Relaxed structures: Hf3Co2Si3

Biaxial strain was applied to Hf3Co2Si3 in the (001) plane. Positive strain is tensile. Indices refer to the conventional cell of the ordered crystal (Cmcm). The atoms and the rest of the lattice relaxed, so that the only stress is the imposed one.

Hf3Co2Si3 (Cmcm), relaxed in PBE (GPAW):
{"group": "Cmcm", "cell": {"a": 3.832, "b": 9.968, "c": 12.803}, "sites": [["Co", "8f", 0, 0.2206, 0.5815], ["Hf", "4c", 0, 0.3643, 0.25], ["Hf", "8f", 0, 0.0749, 0.1168], ["Si", "4c", 0, 0.3355, 0.75], ["Si", "8f", 0, 0.3902, 0.0419]]}

Hf3Co2Si3 (Cmcm), -1% biaxial strain in the (001) plane, relaxed in PBE (GPAW):
{"group": "Cmcm", "cell": {"a": 3.794, "b": 9.868, "c": 12.883}, "sites": [["Co", "8f", 0, 0.2212, 0.0825], ["Hf", "4c", 0, 0.3652, 0.75], ["Hf", "8f", 0, 0.0754, 0.6166], ["Si", "4c", 0, 0.3364, 0.25], ["Si", "8f", 0, 0.3901, 0.5423]]}

Hf3Co2Si3 (Cmcm), +1% biaxial strain in the (001) plane, relaxed in PBE (GPAW):
{"group": "Cmcm", "cell": {"a": 3.871, "b": 10.068, "c": 12.727}, "sites": [["Co", "8f", 0, 0.2198, 0.5808], ["Hf", "4c", 0, 0.3632, 0.25], ["Hf", "8f", 0, 0.0744, 0.1171], ["Si", "4c", 0, 0.3348, 0.75], ["Si", "8f", 0, 0.3901, 0.0414]]}

Hf3Co2Si3 (Cmcm), +2% biaxial strain in the (001) plane, relaxed in PBE (GPAW):
{"group": "Cmcm", "cell": {"a": 3.909, "b": 10.167, "c": 12.653}, "sites": [["Co", "8f", 0, 0.2191, 0.0802], ["Hf", "4c", 0, 0.362, 0.75], ["Hf", "8f", 0, 0.0738, 0.6174], ["Si", "4c", 0, 0.3339, 0.25], ["Si", "8f", 0, 0.39, 0.5408]]}

Hf3Co2Si3 (Cmcm), +2% biaxial strain in the (001) plane, other dimensions held, relaxed in PBE (GPAW):
{"group": "Cmcm", "cell": {"a": 3.909, "b": 10.167, "c": 12.803}, "sites": [["Co", "8f", 0, 0.2197, 0.0803], ["Hf", "4c", 0, 0.3628, 0.75], ["Hf", "8f", 0, 0.0746, 0.617], ["Si", "4c", 0, 0.3343, 0.25], ["Si", "8f", 0, 0.3899, 0.5414]]}
